Relaxed structures: HoVO4

Films of HoVO4 with (001) faces were cut to different thicknesses. Each has the bulk's composition, and bare surfaces. The in-plane lattice was held at the bulk's, and all atoms relaxed.

HoVO4 (I41/a), spin-polarized, relaxed in PBEsol:
{"group": "I4_1/a", "origin": 2, "cell": {"a": 5.002, "c": 11.082}, "sites": [["Ho", "4b", 0, 0.25, 0.625], ["O", "16f", 0.1471, 0.4964, 0.7931], ["V", "4a", 0, 0.25, 0.125]]}

HoVO4 (I41/a), spin-polarized, relaxed in r2SCAN:
{"group": "I4_1/a", "origin": 2, "cell": {"a": 5.02, "c": 11.158}, "sites": [["Ho", "4b", 0, 0.25, 0.625], ["O", "16f", 0.1465, 0.4968, 0.7944], ["V", "4a", 0, 0.25, 0.125]]}

The (001) surface of HoVO4 (I41/a), 5.5 Å film, spin-polarized, relaxed in PBEsol:
12
Lattice="5.0017 0 0 0 5.0017 0 0 0 17.5848" pbc="T T F"
O 0.855 1.364 6.518
O 4.146 3.638 6.518
V 0 2.501 7.414
Ho 2.501 0 7.532
O 3.716 1.644 8.287
O 1.286 3.358 8.287
O 1.286 0.857 9.298
O 3.716 4.144 9.298
Ho 2.501 2.501 10.053
V 0 0 10.171
O 4.146 1.137 11.067
O 0.855 3.865 11.067

The (001) surface of HoVO4 (I41/a), 5.5 Å film, spin-polarized, relaxed in r2SCAN:
12
Lattice="5.021 0 0 0 5.021 0 0 0 17.5848" pbc="T T F"
O 0.857 1.368 6.509
O 4.164 3.653 6.509
V 0 2.511 7.401
Ho 2.511 0 7.51
O 3.738 1.658 8.276
O 1.283 3.363 8.276
O 1.283 0.852 9.309
O 3.738 4.169 9.309
Ho 2.511 2.511 10.075
V 0 0 10.184
O 4.164 1.142 11.076
O 0.857 3.879 11.076
